Relaxed structures: NbW

Films of NbW with (010) faces were cut to different thicknesses. Each has the bulk's composition, and bare surfaces. Indices refer to the conventional cell of the ordered crystal (Cmmm). On the cubic axes of the simpler crystal in which Nb and W aren't told apart, (010) is of the type {110}. The in-plane lattice was held at the bulk's, and all atoms relaxed.

NbW (Cmmm), relaxed in LDA (VASP):
{"group": "Cmmm", "cell": {"a": 3.186, "b": 4.493, "c": 4.517}, "sites": [["Nb", "2a", 0, 0, 0], ["W", "2c", 0, 0.5, 0.5]]}

The (010) surface of NbW (Cmmm), 4.5 Å film, relaxed in LDA (VASP):
4
Lattice="4.5164 0 0 0 3.1864 0 0 0 15.2398" pbc="T T F"
Nb 0 1.593 6.489
W 2.258 0 6.636
W 2.258 1.593 8.604
Nb 0 0 8.751

The (010) surface of NbW (Cmmm), 6.7 Å film, relaxed in LDA (VASP):
6
Lattice="4.5164 0 0 0 3.1864 0 0 0 17.4797" pbc="T T F"
Nb 0 1.593 6.456
W 2.258 0 6.593
Nb 0 0 8.74
W 2.258 1.593 8.74
W 2.258 0 10.887
Nb 0 1.593 11.023

The (010) surface of NbW (Cmmm), 9.0 Å film, relaxed in LDA (VASP):
8
Lattice="4.5164 0 0 0 3.1864 0 0 0 19.7195" pbc="T T F"
Nb 0 1.593 6.464
W 2.258 0 6.62
Nb 0 0 8.718
W 2.258 1.593 8.727
W 2.258 0 10.993
Nb 0 1.593 11.002
W 2.258 1.593 13.1
Nb 0 0 13.256

The (010) surface of NbW (Cmmm), 11.2 Å film, relaxed in LDA (VASP):
10
Lattice="4.5164 0 0 0 3.1864 0 0 0 21.9594" pbc="T T F"
Nb 0 1.593 6.458
W 2.258 0 6.604
Nb 0 0 8.719
W 2.258 1.593 8.728
W 2.258 0 10.98
Nb 0 1.593 10.98
Nb 0 0 13.241
W 2.258 1.593 13.232
W 2.258 0 15.356
Nb 0 1.593 15.502
